Relaxed structures: W2RuPt

Films of W2RuPt with (100) faces were cut to different thicknesses. Each has the bulk's composition, and bare surfaces. Indices refer to the conventional cell of the ordered crystal (I4/mmm). On the tetragonal axes of the simpler crystal in which Ru and Pt aren't told apart, (100) is of the type {110}. The in-plane lattice was held at the bulk's, and all atoms relaxed.

W2RuPt (I4/mmm), relaxed in r2SCAN+SOC:
{"group": "I4/mmm", "cell": {"a": 3.902, "c": 7.843}, "sites": [["Pt", "2b", 0, 0, 0.5], ["Ru", "2a", 0, 0, 0], ["W", "4d", 0, 0.5, 0.25]]}

The (100) surface of W2RuPt (I4/mmm), 3.9 Å film, relaxed in r2SCAN:
8
Lattice="3.9021 0 0 0 7.8474 0 0 0 14.9429" pbc="T T F"
Pt 1.951 0 6.461
W 0 1.978 6.655
Ru 1.951 3.924 6.691
W 0 5.869 6.655
Ru 0 0 8.252
W 1.951 1.945 8.288
W 1.951 5.902 8.288
Pt 0 3.924 8.482

The (100) surface of W2RuPt (I4/mmm), 3.9 Å film, relaxed in PBEsol:
8
Lattice="3.8858 0 0 0 7.8133 0 0 0 14.9429" pbc="T T F"
Pt 1.943 0 6.462
W 0 1.987 6.649
W 0 5.826 6.649
Ru 1.943 3.907 6.706
Ru 0 0 8.237
W 1.943 1.92 8.294
W 1.943 5.894 8.294
Pt 0 3.907 8.481

The (100) surface of W2RuPt (I4/mmm), 3.9 Å film, relaxed in r2SCAN+SOC:
8
Lattice="3.9019 0 0 0 7.843 0 0 0 14.9429" pbc="T T F"
Pt 1.951 0 6.468
W 0 1.981 6.651
Ru 1.951 3.921 6.687
W 0 5.862 6.651
Ru 0 0 8.256
W 1.951 1.941 8.292
W 1.951 5.902 8.292
Pt 0 3.921 8.475

The (100) surface of W2RuPt (I4/mmm), 5.8 Å film, relaxed in r2SCAN:
12
Lattice="3.9021 0 0 0 7.8474 0 0 0 16.8858" pbc="T T F"
Pt 1.951 0 6.568
W 0 1.966 6.588
Ru 1.951 3.924 6.571
W 0 5.882 6.588
Ru 0 0 8.443
W 1.951 2.005 8.443
Pt 0 3.924 8.443
W 1.951 5.842 8.443
Pt 1.951 0 10.318
W 0 1.966 10.298
Ru 1.951 3.924 10.315
W 0 5.882 10.298

The (100) surface of W2RuPt (I4/mmm), 5.8 Å film, relaxed in PBEsol:
12
Lattice="3.8858 0 0 0 7.8133 0 0 0 16.8858" pbc="T T F"
Pt 1.943 0 6.578
W 0 1.958 6.583
Ru 1.943 3.907 6.579
W 0 5.855 6.583
Ru 0 0 8.443
W 1.943 1.993 8.443
Pt 0 3.907 8.443
W 1.943 5.82 8.443
Pt 1.943 0 10.308
W 0 1.958 10.303
Ru 1.943 3.907 10.307
W 0 5.855 10.303

The (100) surface of W2RuPt (I4/mmm), 5.8 Å film, relaxed in r2SCAN+SOC:
12
Lattice="3.9019 0 0 0 7.843 0 0 0 16.8858" pbc="T T F"
Pt 1.951 0 6.57
W 0 1.962 6.584
Ru 1.951 3.921 6.567
W 0 5.881 6.584
Ru 0 0 8.443
W 1.951 2.003 8.443
Pt 0 3.921 8.443
W 1.951 5.84 8.443
Pt 1.951 0 10.315
W 0 1.962 10.302
Ru 1.951 3.921 10.319
W 0 5.881 10.302

The (100) surface of W2RuPt (I4/mmm), 7.8 Å film, relaxed in r2SCAN:
16
Lattice="3.9021 0 0 0 7.8474 0 0 0 18.8287" pbc="T T F"
Pt 1.951 0 6.513
W 0 2.01 6.613
Ru 1.951 3.924 6.602
W 0 5.838 6.613
Ru 0 0 8.361
W 1.951 1.976 8.358
W 1.951 5.871 8.358
Pt 0 3.924 8.522
Pt 1.951 0 10.307
W 0 1.947 10.471
Ru 1.951 3.924 10.468
W 0 5.9 10.471
Ru 0 0 12.227
W 1.951 1.914 12.215
W 1.951 5.933 12.215
Pt 0 3.924 12.316

The (100) surface of W2RuPt (I4/mmm), 7.8 Å film, relaxed in PBEsol:
16
Lattice="3.8858 0 0 0 7.8133 0 0 0 18.8287" pbc="T T F"
Pt 1.943 0 6.535
W 0 2.003 6.618
Ru 1.943 3.907 6.609
W 0 5.81 6.618
Ru 0 0 8.372
W 1.943 1.966 8.369
W 1.943 5.848 8.369
Pt 0 3.907 8.519
Pt 1.943 0 10.309
W 0 1.941 10.459
Ru 1.943 3.907 10.456
W 0 5.872 10.459
Ru 0 0 12.22
W 1.943 1.903 12.211
W 1.943 5.91 12.211
Pt 0 3.907 12.294

The (100) surface of W2RuPt (I4/mmm), 7.8 Å film, relaxed in r2SCAN+SOC:
16
Lattice="3.9019 0 0 0 7.843 0 0 0 18.8287" pbc="T T F"
Pt 1.951 0 6.523
W 0 2.002 6.608
Ru 1.951 3.921 6.598
W 0 5.841 6.608
Ru 0 0 8.37
W 1.951 1.974 8.366
W 1.951 5.869 8.366
Pt 0 3.921 8.51
Pt 1.951 0 10.319
W 0 1.947 10.463
Ru 1.951 3.921 10.459
W 0 5.896 10.463
Ru 0 0 12.231
W 1.951 1.919 12.221
W 1.951 5.924 12.221
Pt 0 3.921 12.306
